Relaxed structures: AlRhCo2

Films of AlRhCo2 with (110) faces were cut to different thicknesses. Each has the bulk's composition, and bare surfaces. Indices refer to the conventional cell of the ordered crystal (Pmmm). On the tetragonal axes of the simpler crystal in which Rh and Al aren't told apart, (110) is of the type {101}. The in-plane lattice was held at the bulk's, and all atoms relaxed.

The (110) surface of AlRhCo2 (Pmmm), 4.2 Å film, spin-polarized, relaxed in PBEsol (VASP):
8
Lattice="5.0785 0 0 0 4.4205 0 0 0 15.1099" pbc="T T F"
Al 2.539 0.62 6.288
Rh 0 0.645 6.518
Co 1.323 2.816 6.604
Co 3.755 2.816 6.604
Co 1.323 1.356 8.506
Co 3.755 1.356 8.506
Rh 0 3.526 8.592
Al 2.539 3.552 8.822

The (110) surface of AlRhCo2 (Pmmm), 6.3 Å film, spin-polarized, relaxed in PBEsol (VASP):
12
Lattice="5.0785 0 0 0 4.4205 0 0 0 17.2199" pbc="T T F"
Al 2.539 0.6 6.266
Rh 0 0.61 6.532
Co 1.312 2.782 6.569
Co 3.766 2.782 6.569
Co 1.286 1.307 8.61
Co 3.793 1.307 8.61
Rh 0 3.518 8.61
Al 2.539 3.518 8.61
Rh 0 2.005 10.687
Co 1.312 4.254 10.65
Co 3.766 4.254 10.65
Al 2.539 2.015 10.954

The (110) surface of AlRhCo2 (Pmmm), 8.4 Å film, spin-polarized, relaxed in PBEsol (VASP):
16
Lattice="5.0785 0 0 0 4.4205 0 0 0 19.3298" pbc="T T F"
Al 2.539 0.618 6.259
Rh 0 0.619 6.523
Co 1.316 2.798 6.576
Co 3.763 2.798 6.576
Co 1.292 1.321 8.561
Co 3.786 1.321 8.561
Rh 0 3.536 8.626
Al 2.539 3.563 8.612
Rh 0 1.943 10.704
Al 2.539 1.916 10.718
Co 1.292 4.158 10.769
Co 3.786 4.158 10.769
Rh 0 0.44 12.807
Co 1.316 2.681 12.754
Co 3.763 2.681 12.754
Al 2.539 0.44 13.071
